Relaxed structures: ZrTiSe2S2

In ZrTiSe2S2, one S atom in 12 (site 3 of 4) was replaced by P, Br or I. All runs used one cell of 36 atoms, in which the atoms and the lattice relaxed.

ZrTiSe2S2 (P3m1), relaxed in PBE+D3(BJ):
{"group": "P3m1", "cell": {"a": 3.557, "c": 23.129}, "sites": [["S", "1b", "1/3", "2/3", 0.6899], ["S", "1b", "1/3", "2/3", 0.9379], ["S", "1c", "2/3", "1/3", 0.0544], ["S", "1c", "2/3", "1/3", 0.8195], ["Se", "1b", "1/3", "2/3", 0.1725], ["Se", "1b", "1/3", "2/3", 0.4381], ["Se", "1c", "2/3", "1/3", 0.318], ["Se", "1c", "2/3", "1/3", 0.5697], ["Ti", "1a", 0, 0, 0.504], ["Ti", "1a", 0, 0, 0.9959], ["Zr", "1a", 0, 0, 0.2451], ["Zr", "1a", 0, 0, 0.7549]]}

P substituting for S (site 3 of 4) in ZrTiSe2S2 (P3m1), 1 in 12, relaxed in PBE+D3(BJ):
{"group": "P31m", "cell": {"a": 6.159, "c": 22.848}, "sites": [["P", "1a", 0, 0, 0.3167], ["S", "1a", 0, 0, 0.0641], ["S", "2b", "1/3", "2/3", 0.064], ["S", "2b", "1/3", "2/3", 0.3134], ["S", "3c", 0, 0.6658, 0.1818], ["S", "3c", 0, 0.6667, 0.9463], ["Se", "1a", 0, 0, 0.5596], ["Se", "1a", 0, 0, 0.8272], ["Se", "2b", "1/3", "2/3", 0.5595], ["Se", "2b", "1/3", "2/3", 0.8272], ["Se", "3c", 0, 0.6666, 0.68], ["Se", "3c", 0, 0.6712, 0.4265], ["Ti", "3c", 0, 0.3333, 0.0057], ["Ti", "3c", 0, 0.334, 0.4931], ["Zr", "3c", 0, 0.3304, 0.2476], ["Zr", "3c", 0, 0.3333, 0.7538]]}

Br substituting for S (site 3 of 4) in ZrTiSe2S2 (P3m1), 1 in 12, relaxed in PBE+D3(BJ):
{"group": "P31m", "cell": {"a": 6.158, "c": 23.398}, "sites": [["Br", "1a", 0, 0, 0.6842], ["S", "1a", 0, 0, 0.94], ["S", "2b", "1/3", "2/3", 0.6934], ["S", "2b", "1/3", "2/3", 0.9398], ["S", "3c", 0, 0.3258, 0.8227], ["S", "3c", 0, 0.3333, 0.0552], ["Se", "1a", 0, 0, 0.1724], ["Se", "1a", 0, 0, 0.4355], ["Se", "2b", "1/3", "2/3", 0.1724], ["Se", "2b", "1/3", "2/3", 0.4355], ["Se", "3c", 0, 0.3333, 0.3163], ["Se", "3c", 0, 0.3355, 0.5658], ["Ti", "3c", 0, 0.6665, 0.9975], ["Ti", "3c", 0, 0.6672, 0.5004], ["Zr", "3c", 0, 0.6502, 0.7598], ["Zr", "3c", 0, 0.6667, 0.2442]]}

I substituting for S (site 3 of 4) in ZrTiSe2S2 (P3m1), 1 in 12, relaxed in PBE+D3(BJ):
{"group": "P31m", "cell": {"a": 6.172, "c": 23.62}, "sites": [["I", "1a", 0, 0, 0.6789], ["S", "1a", 0, 0, 0.9422], ["S", "2b", "1/3", "2/3", 0.6984], ["S", "2b", "1/3", "2/3", 0.9421], ["S", "3c", 0, 0.3247, 0.8262], ["S", "3c", 0, 0.3333, 0.0561], ["Se", "1a", 0, 0, 0.1722], ["Se", "1a", 0, 0, 0.4325], ["Se", "2b", "1/3", "2/3", 0.1722], ["Se", "2b", "1/3", "2/3", 0.4326], ["Se", "3c", 0, 0.3334, 0.3144], ["Se", "3c", 0, 0.3368, 0.5614], ["Ti", "3c", 0, 0.6665, 0.9991], ["Ti", "3c", 0, 0.6676, 0.4967], ["Zr", "3c", 0, 0.65, 0.7642], ["Zr", "3c", 0, 0.6667, 0.2432]]}
